NaLi2Nb3Rh3In3 (Imm2)

NaLi2Nb3Rh3In3 was modelled from LiNbRhAl (F-43m) by replacing Al by In, then replacing 33.3% of the Li by Na in an ordered pattern.

We optimised the atoms and lattice with plane-wave HSE06 in our DFT code, keeping the symmetry. For comparison we relaxed it with r2SCAN (our DFT code) and r2SCAN+SOC (our DFT code).

Computing times, on virtual CPUs of a shared AMD EPYC server
Method | k-points | One run
HSE06 (our DFT code) | 4×4×4 | 1.8 min on 2 CPUs
r2SCAN (our DFT code) | 6×6×6 | 2.1 min on 1 CPU
TM (VASP) | 6×6×6 | not given
r2SCAN+SOC (our DFT code) | 6×6×6 | 2 min on 4 CPUs
DD-PBE0 (our DFT code) | 4×4×4 | 59 s on 2 CPUs
One run is the wall time to compute the 12-atom cell from scratch, at fixed geometry with those k-points, plus any analysis of its bands, orbitals and charges, which differs between methods. One run of DD-PBE0 (our DFT code) leaves out the run for its permittivity. Semilocal runs correct the energies, forces and stresses of HSE06 (our DFT code) for a coarse k-mesh, and a single run's time leaves them out.

The HSE06 k-mesh is coarse, which can put its gap about 0.05 eV off.

The crystal is orthorhombic (Imm2). Its primitive cell in POSCAR format:
NaLi2Nb3Rh3In3
1.0
0 -3.171 3.171
-6.3541 0 0
-3.1771 -3.1686 -6.3396
Na Li In Nb Rh
1 2 3 3 3
Direct
0 0.9999 0
0.3332 0.6672 0.6664
0.6668 0.3336 0.3336
0.8303 0.9159 0.6606
0.1697 0.5765 0.3394
0.5 0.2582 0
0.5 0.7436 0
0.8309 0.4221 0.6618
0.1691 0.084 0.3382
0.667 0.8311 0.3339
0 0.5028 0
0.333 0.165 0.6661

At 0 K, PBEsol in our DFT code finds no imaginary vibration at the zone centre. Its HSE06 energy of mixing from LiNbRhIn and NaNbRhIn in the F-43m structure is +6 meV/atom.

Property | HSE06 | r2SCAN | r2SCAN+SOC
Band gap (eV) | 1.09 | 0.73 | 0.71
Formation energy (eV/atom) | −0.369 | −0.321 | −0.324
Volume per atom (Å³) | 15.96 | 16.16 | 16.16
Bulk modulus (GPa) | 147 | 142 | n/a
Shear modulus (GPa) | 68 | 65 | n/a
Debye temperature from elasticity (K) | 376 | 368 | n/a

In HSE06 the gap is indirect. The machine-learned potential SevenNet-l3i5 disagrees on the shear modulus, giving 19 GPa.